Relaxed structures: CdMgTe2

In CdMgTe2, every Te atom was replaced by O, S or Se. Each began in the structure of CdMgTe2, and the atoms and the lattice relaxed within its symmetry.

CdMgO2 (P3m1), relaxed in PBE (VASP):
{"group": "P3m1", "cell": {"a": 3.438, "c": 5.683}, "sites": [["Cd", "1c", "2/3", "1/3", 0.0075], ["Mg", "1a", 0, 0, 0.4979], ["O", "1a", 0, 0, 0.844], ["O", "1c", "2/3", "1/3", 0.4006]]}
